Relaxed structures: Sc3RuAl3Sn2

Films of Sc3RuAl3Sn2 with (10-10) faces were cut to different thicknesses. Each has the bulk's composition, and bare surfaces. Indices refer to the conventional cell of the ordered crystal (P-62m). The in-plane lattice was held at the bulk's, and all atoms relaxed.

Sc3RuAl3Sn2 (P-62m), relaxed in r2SCAN+rVV10:
{"group": "P-62m", "cell": {"a": 6.95, "c": 4.175}, "sites": [["Al", "3g", 0, 0.2231, 0.5], ["Ru", "1a", 0, 0, 0], ["Sc", "3f", 0, 0.6044, 0], ["Sn", "2d", "1/3", "2/3", 0.5]]}

The (10-10) surface of Sc3RuAl3Sn2 (P-62m), 6.0 Å film, relaxed in r2SCAN:
9
Lattice="6.9722 0 0 0 4.1837 0 0 0 17.7525" pbc="T T F"
Sn 0.002 2.092 6.621
Sc 4.881 0 6.664
Al 2.649 2.092 7.577
Sc 0.613 0 8.876
Ru 3.547 0 8.876
Al 5.179 2.092 8.876
Al 2.649 2.092 10.175
Sc 4.881 0 11.088
Sn 0.002 2.092 11.131

The (10-10) surface of Sc3RuAl3Sn2 (P-62m), 6.0 Å film, relaxed in PBEsol:
9
Lattice="6.9238 0 0 0 4.1496 0 0 0 17.7525" pbc="T T F"
Sn 6.921 2.075 6.62
Sc 4.817 0 6.671
Al 2.637 2.075 7.57
Sc 0.639 0 8.876
Ru 3.525 0 8.876
Al 5.168 2.075 8.876
Al 2.637 2.075 10.182
Sc 4.817 0 11.082
Sn 6.921 2.075 11.133

The (10-10) surface of Sc3RuAl3Sn2 (P-62m), 6.0 Å film, relaxed in r2SCAN+rVV10:
9
Lattice="6.9509 0 0 0 4.1748 0 0 0 17.7525" pbc="T T F"
Sn 0.003 2.087 6.624
Sc 4.859 0 6.659
Al 2.642 2.087 7.576
Sc 0.608 0 8.876
Ru 3.543 0 8.876
Al 5.167 2.087 8.876
Al 2.642 2.087 10.176
Sc 4.859 0 11.094
Sn 0.003 2.087 11.128

The (10-10) surface of Sc3RuAl3Sn2 (P-62m), 12.0 Å film, relaxed in r2SCAN:
18
Lattice="6.9722 0 0 0 4.1837 0 0 0 23.7546" pbc="T T F"
Sc 4.901 0 6.701
Sn 6.94 2.092 6.676
Al 2.603 2.092 7.62
Sc 0.681 0 8.769
Ru 3.496 0 8.844
Al 5.095 2.092 8.844
Al 2.746 2.092 10.228
Sn 0.026 2.092 10.878
Sc 4.886 0 11.242
Sc 1.399 0 12.513
Sn 3.512 2.092 12.876
Al 6.232 2.092 13.526
Ru 0.01 0 14.91
Al 1.609 2.092 14.91
Sc 4.167 0 14.986
Al 6.089 2.092 16.135
Sc 1.415 0 17.054
Sn 3.454 2.092 17.078

The (10-10) surface of Sc3RuAl3Sn2 (P-62m), 12.0 Å film, relaxed in PBEsol:
18
Lattice="6.9238 0 0 0 4.1496 0 0 0 23.7546" pbc="T T F"
Sc 4.832 0 6.726
Sn 6.882 2.075 6.699
Al 2.585 2.075 7.626
Sc 0.669 0 8.794
Ru 3.479 0 8.881
Al 5.076 2.075 8.866
Al 2.728 2.075 10.245
Sn 0.035 2.075 10.881
Sc 4.871 0 11.268
Sc 1.409 0 12.486
Sn 3.497 2.075 12.874
Al 6.19 2.075 13.51
Ru 0.017 0 14.874
Al 1.614 2.075 14.888
Sc 4.131 0 14.96
Al 6.047 2.075 16.129
Sc 1.37 0 17.028
Sn 3.42 2.075 17.055

The (10-10) surface of Sc3RuAl3Sn2 (P-62m), 12.0 Å film, relaxed in r2SCAN+rVV10:
18
Lattice="6.9509 0 0 0 4.1748 0 0 0 23.7546" pbc="T T F"
Sc 4.874 0 6.706
Sn 6.919 2.087 6.687
Al 2.598 2.087 7.623
Sc 0.673 0 8.779
Ru 3.488 0 8.862
Al 5.083 2.087 8.853
Al 2.738 2.087 10.234
Sn 0.029 2.087 10.879
Sc 4.879 0 11.256
Sc 1.403 0 12.499
Sn 3.504 2.087 12.876
Al 6.213 2.087 13.52
Ru 0.013 0 14.892
Al 1.607 2.087 14.901
Sc 4.149 0 14.976
Al 6.073 2.087 16.132
Sc 1.398 0 17.049
Sn 3.443 2.087 17.068

The (10-10) surface of Sc3RuAl3Sn2 (P-62m), 18.0 Å film, relaxed in r2SCAN:
27
Lattice="6.9722 0 0 0 4.1837 0 0 0 29.7566" pbc="T T F"
Sn 6.935 2.092 6.64
Sc 4.902 0 6.678
Al 2.595 2.092 7.604
Sc 0.672 0 8.752
Ru 3.488 0 8.825
Al 5.097 2.092 8.826
Al 2.741 2.092 10.207
Sn 0.019 2.092 10.854
Sc 4.891 0 11.233
Sc 1.38 0 12.504
Sn 3.496 2.092 12.868
Al 6.207 2.092 13.526
Ru 0.006 0 14.878
Sc 4.242 0 14.878
Al 1.548 2.092 14.878
Al 6.207 2.092 16.231
Sn 3.496 2.092 16.889
Sc 1.38 0 17.253
Sc 4.891 0 18.524
Sn 0.019 2.092 18.902
Al 2.741 2.092 19.549
Ru 3.488 0 20.932
Al 5.097 2.092 20.931
Sc 0.672 0 21.005
Al 2.595 2.092 22.152
Sc 4.902 0 23.079
Sn 6.935 2.092 23.116

The (10-10) surface of Sc3RuAl3Sn2 (P-62m), 18.0 Å film, relaxed in PBEsol:
27
Lattice="6.9238 0 0 0 4.1496 0 0 0 29.7566" pbc="T T F"
Sc 4.824 0 6.719
Sn 6.874 2.075 6.679
Al 2.57 2.075 7.629
Sc 0.654 0 8.803
Ru 3.471 0 8.877
Al 5.076 2.075 8.866
Al 2.72 2.075 10.243
Sn 0.027 2.075 10.88
Sc 4.87 0 11.279
Sc 1.387 0 12.507
Sn 3.478 2.075 12.883
Al 6.167 2.075 13.526
Ru 0.013 0 14.878
Sc 4.203 0 14.878
Al 1.557 2.075 14.878
Al 6.167 2.075 16.231
Sn 3.478 2.075 16.874
Sc 1.387 0 17.25
Sc 4.87 0 18.478
Sn 0.027 2.075 18.877
Al 2.72 2.075 19.514
Ru 3.471 0 20.88
Al 5.076 2.075 20.891
Sc 0.654 0 20.954
Al 2.57 2.075 22.128
Sc 4.824 0 23.038
Sn 6.874 2.075 23.077

The (10-10) surface of Sc3RuAl3Sn2 (P-62m), 18.0 Å film, relaxed in r2SCAN+rVV10:
27
Lattice="6.9509 0 0 0 4.1748 0 0 0 29.7566" pbc="T T F"
Sc 4.872 0 6.691
Sn 6.912 2.087 6.661
Al 2.587 2.087 7.616
Sc 0.661 0 8.774
Al 5.084 2.087 8.844
Ru 3.479 0 8.851
Al 2.731 2.087 10.222
Sn 0.021 2.087 10.867
Sc 4.881 0 11.254
Sc 1.384 0 12.502
Sn 3.488 2.087 12.875
Al 6.19 2.087 13.528
Ru 0.011 0 14.878
Sc 4.222 0 14.878
Al 1.551 2.087 14.878
Al 6.19 2.087 16.228
Sn 3.488 2.087 16.882
Sc 1.384 0 17.254
Sc 4.881 0 18.503
Sn 0.021 2.087 18.89
Al 2.731 2.087 19.534
Ru 3.479 0 20.905
Al 5.084 2.087 20.912
Sc 0.661 0 20.983
Al 2.587 2.087 22.14
Sc 4.872 0 23.066
Sn 6.912 2.087 23.096
